Orthorhombic MgZnSnO4 from first principles

The starting structure is that of Mg2SiO4 (Fd-3m), with half of the Mg replaced by Zn and Si replaced by Sn in one ordered arrangement.

The geometry is from PBEsol (VASP, 520 eV cutoff) under symmetry constraints. Single-point runs followed with the hybrid HSE06@PBE (GPAW). Values from the machine-learned potential SevenNet-l3i5 follow a separate relaxation.

Computing times, on virtual CPUs of a shared server
Method | k-points | One run
PBEsol (VASP) | 6×6×6 | not given
HSE06@PBE (GPAW) | 3×3×3 | 10 min on 4 CPUs
SevenNet-l3i5 | n/a | 1 s on 1 CPU
One run is the wall time to compute the 14-atom cell from scratch, at fixed geometry with those k-points, plus any analysis of its bands, orbitals and charges, which differs between methods.

data_MgZnSnO4
_symmetry_space_group_name_H-M 'Imma'
_symmetry_Int_Tables_number 74
_cell_length_a 6.082
_cell_length_b 6.11
_cell_length_c 8.61
_cell_angle_alpha 90
_cell_angle_beta 90
_cell_angle_gamma 90
loop_
_atom_site_label
_atom_site_fract_x
_atom_site_fract_y
_atom_site_fract_z
O1 0.2327 0.25 0.5057
O2 0 0.0139 0.7413
Mg1 0 0 0.5
Zn1 0.25 0.25 0.75
Sn1 0 0.25 0.1247

Mg has 6 O at 2.08 Å; Zn has 6 O at 2.10 to 2.11 Å; Sn has 4 O at 1.98 Å.

Property | Method and value
Band gap (eV) | PBEsol gives 0.87, HSE06@PBE gives 2.76
Formation energy (eV/atom) | PBEsol gives −1.927, SevenNet-l3i5 gives −1.826
Volume per atom (Å³) | PBEsol gives 11.43, SevenNet-l3i5 gives 11.86
Bulk modulus (GPa) | PBEsol gives 159, SevenNet-l3i5 gives 139
Harmonic-mean electron mass (m_e) | PBEsol gives 0.218
Shear modulus (GPa) | PBEsol gives 57, SevenNet-l3i5 gives 52
Highest TO phonon at Γ (cm⁻¹) | PBEsol gives 687, SevenNet-l3i5 gives 655

In PBEsol the gap is nearly direct; the valence edge is mainly O p.

At 0 K, PBEsol finds no imaginary vibration at the zone centre.